Relaxed structures: TaNbMoP3

In TaNbMoP3, every Nb atom was replaced by Ti, V or W. Each began in the structure of TaNbMoP3, and the atoms and the lattice relaxed within its symmetry.

TaNbMoP3 (P3m1), relaxed in PBE (VASP):
{"group": "P3m1", "cell": {"a": 3.298, "c": 9.858}, "sites": [["Mo", "1a", 0, 0, 0.3333], ["Nb", "1a", 0, 0, 0.6632], ["P", "1b", "1/3", "2/3", 0.173], ["P", "1b", "1/3", "2/3", 0.4941], ["P", "1b", "1/3", "2/3", 0.8331], ["Ta", "1a", 0, 0, 0.0033]]}

TaTiMoP3 (P3m1), relaxed in PBE (VASP):
{"group": "P3m1", "cell": {"a": 3.27, "c": 9.89}, "sites": [["Mo", "1a", 0, 0, 0.3338], ["P", "1b", "1/3", "2/3", 0.1738], ["P", "1b", "1/3", "2/3", 0.4947], ["P", "1b", "1/3", "2/3", 0.8314], ["Ta", "1a", 0, 0, 0.0009], ["Ti", "1a", 0, 0, 0.6653]]}

TaTiMoP3 (P3m1), relaxed in r2SCAN (our DFT code):
{"group": "P3m1", "cell": {"a": 3.27, "c": 9.836}, "sites": [["Mo", "1a", 0, 0, 0.3335], ["P", "1b", "1/3", "2/3", 0.1735], ["P", "1b", "1/3", "2/3", 0.4938], ["P", "1b", "1/3", "2/3", 0.8323], ["Ta", "1a", 0, 0, 0.0011], ["Ti", "1a", 0, 0, 0.6657]]}

TaVMoP3 (P3m1), relaxed in PBE (VASP):
{"group": "P3m1", "cell": {"a": 3.241, "c": 9.653}, "sites": [["Mo", "1a", 0, 0, 0.3389], ["P", "1b", "1/3", "2/3", 0.1743], ["P", "1b", "1/3", "2/3", 0.5071], ["P", "1b", "1/3", "2/3", 0.8199], ["Ta", "1a", 0, 0, 0.997], ["V", "1a", 0, 0, 0.6628]]}

TaVMoP3 (P3m1), relaxed in r2SCAN (our DFT code):
{"group": "P3m1", "cell": {"a": 3.236, "c": 9.597}, "sites": [["Mo", "1a", 0, 0, 0.3386], ["P", "1b", "1/3", "2/3", 0.1743], ["P", "1b", "1/3", "2/3", 0.5073], ["P", "1b", "1/3", "2/3", 0.8201], ["Ta", "1a", 0, 0, 0.9968], ["V", "1a", 0, 0, 0.6628]]}

TaVMoP3 (P3m1), held on the lattice of TaNbMoP3, relaxed in PBEsol (our DFT code):
{"group": "P3m1", "cell": {"a": 3.26, "c": 9.805}, "sites": [["Mo", "1a", 0, 0, 0.3385], ["P", "1b", "1/3", "2/3", 0.1745], ["P", "1b", "1/3", "2/3", 0.5062], ["P", "1b", "1/3", "2/3", 0.8207], ["Ta", "1a", 0, 0, 0.9973], ["V", "1a", 0, 0, 0.6627]]}

TaVMoP3 (P3m1), held on the lattice of TaNbMoP3, relaxed in PBE (VASP):
{"group": "P3m1", "cell": {"a": 3.297, "c": 9.859}, "sites": [["Mo", "1a", 0, 0, 0.3383], ["P", "1b", "1/3", "2/3", 0.1745], ["P", "1b", "1/3", "2/3", 0.5058], ["P", "1b", "1/3", "2/3", 0.8213], ["Ta", "1a", 0, 0, 0.9974], ["V", "1a", 0, 0, 0.6627]]}

TaVMoP3 (P3m1), held on the lattice of TaNbMoP3, relaxed in r2SCAN (our DFT code):
{"group": "P3m1", "cell": {"a": 3.296, "c": 9.811}, "sites": [["Mo", "1a", 0, 0, 0.338], ["P", "1b", "1/3", "2/3", 0.1745], ["P", "1b", "1/3", "2/3", 0.506], ["P", "1b", "1/3", "2/3", 0.8217], ["Ta", "1a", 0, 0, 0.9972], ["V", "1a", 0, 0, 0.6626]]}
